Computed properties of BaSr3Al8 (P3m1)

BaSr3Al8 was modelled from BaCa3Al8 (P3m1) by replacing Ca by Sr.

Method
Structure relaxed by r2SCAN in our DFT code. Relaxed separately: PBEsol (our DFT code).

Computing times, on virtual CPUs of a shared AMD EPYC server
Method | k-points | One run
r2SCAN (our DFT code) | 6×6×3 | 40 s on 1 CPU
PBEsol (our DFT code) | 6×6×3 | 20 s on 1 CPU
SCAN (GPAW) | 6×6×3 | not given
OFR2 (VASP) | 6×6×3 | not given
HSE06 (our DFT code) | 6×6×3 | 65 s on 4 CPUs
HISS+SOC (our DFT code) | 6×6×3 | 3.1 min on 12 CPUs
One run is the wall time to compute the 12-atom cell from scratch, at fixed geometry with those k-points, plus any analysis of its bands, orbitals and charges, which differs between methods.

The resistivity is only the part that phonons cause in a perfect, ordered crystal, by the Boltzmann equation with harmonic phonons and no thermal expansion. In tests, half of 74 compounds measured 1.1 to 2 times r2SCAN's value, or 1.2 to 2.1 times PBEsol's, in part from their defects. A quarter measured more, carbides often several times as much, and a few about a third less than was computed. The mean over directions is the inverse of the mean conductivity, and is near a polycrystal's value.

Structure
The crystal is trigonal (P3m1). Its primitive cell in POSCAR format:
BaSr3Al8
1.0
5.9289 0 0
-2.9645 5.1346 0
0 0 9.5443
Al Sr Ba
8 3 1
Direct
0.6667 0.3333 0.4377
0.6667 0.3333 0.9364
0.4976 0.5024 0.1887
0.4976 0.9951 0.1887
0.0049 0.5024 0.1887
0.8347 0.1653 0.68
0.8347 0.6694 0.68
0.3306 0.1653 0.68
0 0 0.3654
0.3333 0.6667 0.5019
0.3333 0.6667 0.8677
0 0 0.0015

Stability
At 0 K, r2SCAN finds no imaginary vibration in a supercell of 96 atoms.

Properties
Property | Method and value
Formation energy (eV/atom) | r2SCAN gives −0.249, PBEsol gives −0.248
Volume per atom (Å³) | r2SCAN gives 24.21, PBEsol gives 23.51
Resistivity from phonons at 300 K (mean over directions), in μΩ cm | r2SCAN gives 33.2, PBEsol gives 32.6
Bulk modulus (GPa) | PBEsol gives 49

It has no band gap in r2SCAN, and the states at the Fermi level are mainly Al p. It has none in HSE06 or HISS+SOC either.